InAuSb2 (Cmmm)

The starting structure is a calculated one from the Alexandria database (agm003170858).

PBEsol: plane-wave DFT (our DFT code), gave the structure
PET-OMAD-S: machine-learned potential, relaxed for itself

Computing times, on virtual CPUs of a shared Intel Xeon server
Method | k-points | One run
PBEsol (our DFT code) | 8×9×8 | 62 s on 1 CPU
r2SCAN (our DFT code) | 8×9×8 | 50 s on 1 CPU
TM (VASP) | 8×9×8 | not given
HSE06 (our DFT code) | 7×7×7 | 76 s on 4 CPUs
PET-OMAD-S | n/a | under 1 s on 1 CPU
One run is the wall time to compute the 4-atom cell from scratch, at fixed geometry with those k-points, plus any analysis of its bands, orbitals and charges, which differs between methods.

The plasma energy is the unscreened one, from the bands' slopes on the Fermi surface, which was sampled on a fine grid of its own, and not on the k-mesh. It is not the plasmon's energy, which is shifted by transitions between bands. Among metals that have been measured, Drude fits to optical data mostly come within 10% of such values for simple and noble metals. They are up to about 40% lower for transition metals and their compounds, and lower still for strongly correlated ones. The mean over directions is a root mean square. Spin-orbit coupling can matter with Au: in tests on metals with 5d elements, it lowered the plasma energy by 5% typically and 17% at most. The product ρλ of resistivity and mean free path follows from the Fermi surface alone, which was sampled on a fine grid of its own, and not on the k-mesh. It assumes one mean free path λ for all electrons, and gives neither ρ nor λ by itself. The smaller it is, the less resistivity a thin film's or wire's surfaces add. As a guide to real films it is rough: among metals that have been measured, fits to resistivity against thickness match it for some, and are larger for most, at times tenfold. The mean over directions is a harmonic one. Spin-orbit coupling can matter with Au: in tests on W and Pt, it raised ρλ by 10 to 25%.

Property | Method and value
Formation energy (eV/atom) | PBEsol gives −0.056, PET-OMAD-S gives −0.056
Volume per atom (Å³) | PBEsol gives 25.62, PET-OMAD-S gives 25.70
Drude plasma energy (mean over directions), in eV | PBEsol gives 7.08
Resistivity times mean free path, ρλ (mean over directions), in 10⁻¹⁶ Ω m² | PBEsol gives 9.8

It has no band gap in PBEsol. It has none in HSE06 either.

At 0 K, PBEsol in the program VASP finds no imaginary vibration at the zone centre, though r2SCAN in our DFT code finds a vibration that is very soft or unstable.

The crystal is orthorhombic, Cmmm (No. 65), with a = 5.837 Å, b = 8.345 Å, c = 4.207 Å. Its sites are In 2b (0, 1/2, 0); Sb 4j (0, 0.211, 1/2); Au 2a (0, 0, 0).